Relaxed structures: NaSbO2

In NaSbO2, every Na atom was replaced by K, Rb or Cs. Each began in the structure of NaSbO2, and the atoms and the lattice relaxed within its symmetry.

NaSbO2 (C2/c), relaxed in HSE06 (VASP):
{"group": "C2/c", "cell": {"a": 7.484, "b": 7.949, "c": 5.512, "beta": 128.54}, "sites": [["Na", "4e", 0, 0.1086, 0.75], ["O", "8f", 0.2017, 0.4503, 0.7418], ["Sb", "4e", 0, 0.3935, 0.25]]}

RbSbO2 (C2/c), relaxed in PBEsol (Quantum ESPRESSO) (doubtful: two programs disagree under PBEsol):
{"group": "C2/c", "cell": {"a": 7.968, "b": 8.84, "c": 5.627, "beta": 123.63}, "sites": [["O", "8f", 0.1789, 0.4509, 0.7119], ["Rb", "4e", 0, 0.1415, 0.75], ["Sb", "4e", 0, 0.409, 0.25]]}

CsSbO2 (C2/c), relaxed in PBEsol (Quantum ESPRESSO) (doubtful: two programs disagree under PBEsol):
{"group": "C2/c", "cell": {"a": 8.083, "b": 9.72, "c": 5.61, "beta": 122.37}, "sites": [["Cs", "4e", 0, 0.1481, 0.75], ["O", "8f", 0.1746, 0.4559, 0.7048], ["Sb", "4e", 0, 0.4178, 0.25]]}
